Relaxed structures: SnPtS2SeTe

Sheets with different numbers of (100) layers were taken from layered SnPtS2SeTe, stacked as in the bulk. Indices refer to the conventional cell of the ordered crystal (Pm). Each sheet stands free in vacuum, and its atoms and in-plane lattice relaxed.

SnPtS2SeTe (Pm), relaxed in PBE+D3(BJ) (VASP):
{"group": "Pm", "cell": {"a": 5.379, "b": 3.808, "c": 13.098, "beta": 90.28}, "sites": [["Pt", "1a", 0.9982, 0, 0.6721], ["Pt", "1b", 0.0251, 0.5, 0.9118], ["S", "1a", 0.2472, 0, 0.8302], ["S", "1a", 0.2827, 0, 0.3374], ["S", "1b", 0.2219, 0.5, 0.6005], ["S", "1b", 0.2766, 0.5, 0.0658], ["Se", "1b", 0.7297, 0.5, 0.2453], ["Se", "1b", 0.7664, 0.5, 0.754], ["Sn", "1a", 0.0338, 0, 0.1662], ["Sn", "1b", 0.0027, 0.5, 0.418], ["Te", "1a", 0.683, 0, 0.516], ["Te", "1a", 0.7327, 0, 0.9827]]}

A sheet of SnPtS2SeTe (Pm), 1 layer, relaxed in PBE+D3(BJ) (VASP):
12
Lattice="3.7536 0 0 0 12.8756 0 0 0 16.2392" pbc="T T F"
S 0 4.289 6.446
S 1.877 0.874 6.633
S 0 10.732 6.74
S 1.877 7.706 6.754
Sn 0 2.157 7.907
Sn 1.877 5.38 7.919
Pt 0 8.631 8.01
Pt 1.877 11.75 7.99
Se 1.877 9.661 9.303
Se 1.877 3.241 9.56
Te 0 12.676 9.597
Te 0 6.596 9.722

A sheet of SnPtS2SeTe (Pm), 2 layers, relaxed in PBE+D3(BJ) (VASP):
24
Lattice="3.7629 0 0 0 12.932 0 0 0 21.9619" pbc="T T F"
S 0 4.339 6.447
S 1.881 0.862 6.64
S 1.881 7.781 6.84
S 0 10.793 6.808
Sn 0 2.171 7.886
Sn 1.881 5.412 7.927
Pt 1.881 11.827 8.046
Pt 0 8.704 8.098
Se 1.881 9.748 9.378
Se 1.881 3.259 9.527
Te 0 12.785 9.623
Te 0 6.641 9.759
S 0 4.342 12.198
S 1.881 0.939 12.311
S 0 10.762 12.379
S 1.881 7.746 12.458
Sn 0 2.201 13.632
Pt 1.881 11.814 13.604
Sn 1.881 5.422 13.67
Pt 0 8.682 13.69
Se 1.881 9.741 14.957
Te 0 12.715 15.221
Se 1.881 3.254 15.296
Te 0 6.672 15.443
